Relaxed structures: Ca5Ag

Films of Ca5Ag were cut with (110) or (101) faces. Each has the bulk's composition, and bare surfaces. The in-plane lattice was held at the bulk's, and all atoms relaxed.

Ca5Ag (P4/mmm), relaxed in PBEsol:
{"group": "P4/mmm", "cell": {"a": 3.757, "c": 14.766}, "sites": [["Ag", "1d", 0.5, 0.5, 0.5], ["Ca", "1a", 0, 0, 0], ["Ca", "2g", 0, 0, 0.3827], ["Ca", "2h", 0.5, 0.5, 0.1901]]}

The (110) surface of Ca5Ag (P4/mmm), 10.7 Å film, relaxed in r2SCAN:
24
Lattice="15.1582 0 0 0 5.3927 0 0 0 20.9939" pbc="T T F"
Ca 2.883 0 6.441
Ca 12.275 0 6.441
Ca 0 2.696 6.373
Ca 5.771 2.696 6.577
Ca 9.387 2.696 6.577
Ag 7.579 0 6.787
Ca 0 0 9.094
Ca 2.823 2.696 9.125
Ag 7.579 2.696 9.098
Ca 12.336 2.696 9.125
Ca 5.769 0 9.22
Ca 9.39 0 9.22
Ca 5.769 2.696 11.774
Ca 9.39 2.696 11.774
Ca 2.823 0 11.869
Ag 7.579 0 11.896
Ca 12.336 0 11.869
Ca 0 2.696 11.9
Ag 7.579 2.696 14.207
Ca 5.771 0 14.416
Ca 9.387 0 14.416
Ca 0 0 14.621
Ca 2.883 2.696 14.553
Ca 12.275 2.696 14.553

The (110) surface of Ca5Ag (P4/mmm), 10.7 Å film, relaxed in PBEsol:
24
Lattice="14.7672 0 0 0 5.3137 0 0 0 20.9939" pbc="T T F"
Ca 0 2.657 6.439
Ca 2.802 0 6.494
Ca 11.965 0 6.494
Ca 5.61 2.657 6.587
Ca 9.157 2.657 6.587
Ag 7.384 0 6.811
Ca 0 0 9.117
Ca 2.751 2.657 9.142
Ag 7.384 2.657 9.094
Ca 12.017 2.657 9.142
Ca 5.608 0 9.231
Ca 9.159 0 9.231
Ca 5.608 2.657 11.763
Ca 9.159 2.657 11.763
Ca 2.751 0 11.852
Ag 7.384 0 11.9
Ca 12.017 0 11.852
Ca 0 2.657 11.877
Ag 7.384 2.657 14.183
Ca 5.61 0 14.407
Ca 9.157 0 14.407
Ca 2.802 2.657 14.5
Ca 11.965 2.657 14.5
Ca 0 0 14.555

The (101) surface of Ca5Ag (P4/mmm), 11.0 Å film, relaxed in r2SCAN:
18
Lattice="15.6302 0 0 0 3.8132 0 0 0 23.0972" pbc="T T F"
Ca 2.147 1.907 6.538
Ca 8.703 0 6.819
Ca 14.272 0 7.628
Ag 7.485 1.907 8.744
Ca 5.016 0 8.833
Ca 11.094 1.907 9.226
Ca 1.12 1.907 9.956
Ca 8.212 0 10.91
Ca 13.697 0 11.549
Ag 5.882 1.907 11.549
Ca 3.552 0 12.187
Ca 10.644 1.907 13.141
Ca 0.671 1.907 13.872
Ca 6.749 0 14.264
Ag 4.279 1.907 14.353
Ca 13.123 0 15.469
Ca 3.061 0 16.279
Ca 9.618 1.907 16.559

The (101) surface of Ca5Ag (P4/mmm), 11.0 Å film, relaxed in PBEsol:
18
Lattice="15.2377 0 0 0 3.7573 0 0 0 23.0972" pbc="T T F"
Ca 2.158 1.879 6.63
Ca 8.645 0 6.83
Ca 13.896 0 7.646
Ag 7.464 1.879 8.776
Ca 4.995 0 8.869
Ca 10.837 1.879 9.289
Ca 1.047 1.879 9.945
Ca 8.059 0 10.978
Ca 13.353 0 11.549
Ag 5.734 1.879 11.549
Ca 3.41 0 12.12
Ca 10.421 1.879 13.152
Ca 0.632 1.879 13.809
Ca 6.474 0 14.228
Ag 4.005 1.879 14.321
Ca 12.811 0 15.451
Ca 2.824 0 16.267
Ca 9.311 1.879 16.467
